Crystal record: Zr3Ta3Al2C4 (P-3m1)

The starting structure is that of Ta3AlC2 (P6_3/mmc), with half of the Ta replaced by Zr in one ordered arrangement.

r2SCAN: meta-GGA DFT (VASP), gave the structure
PET-MAD-S 1.6: machine-learned potential, relaxed for itself

Computing times, on virtual CPUs of a shared server
Method | k-points | One run
r2SCAN (VASP) | 11×11×2 | not given
r2SCAN (GPAW) | 11×11×2 | 6 min on 8 CPUs
LAK (VASP) | 11×11×2 | not given
PET-MAD-S 1.6 | n/a | under 1 s on 1 CPU
One run is the wall time to compute the 12-atom cell from scratch, at fixed geometry with those k-points, plus any analysis of its bands, orbitals and charges, which differs between methods.

The density of states is a broadened average over interpolated bands, and can be 20% or more from the value at the Fermi level itself. The formation energy's elemental references include diamond-cubic C.

{"space_group": "P-3m1 (No. 164)", "abc_angstrom": [3.214, 3.214, 19.409], "angles": [90, 90, 120], "sites": [["C", "2d", 0.6667, 0.3333, 0.425], ["C", "2d", 0.6667, 0.3333, 0.066], ["Al", "2c", 0, 0, 0.2535], ["Zr", "2d", 0.3333, 0.6667, 0.1321], ["Zr", "1b", 0, 0, 0.5], ["Ta", "2d", 0.3333, 0.6667, 0.367], ["Ta", "1a", 0, 0, 0]]}

Formation energy (eV/atom): r2SCAN gives −0.802, PET-MAD-S 1.6 gives −0.777
Bulk modulus (GPa): PET-MAD-S 1.6 gives 157
Density of states within 0.4 eV of E_F (states/eV per atom): r2SCAN gives 0.29

At 0 K, PET-MAD-S 1.6 finds no imaginary vibration in a supercell of 48 atoms.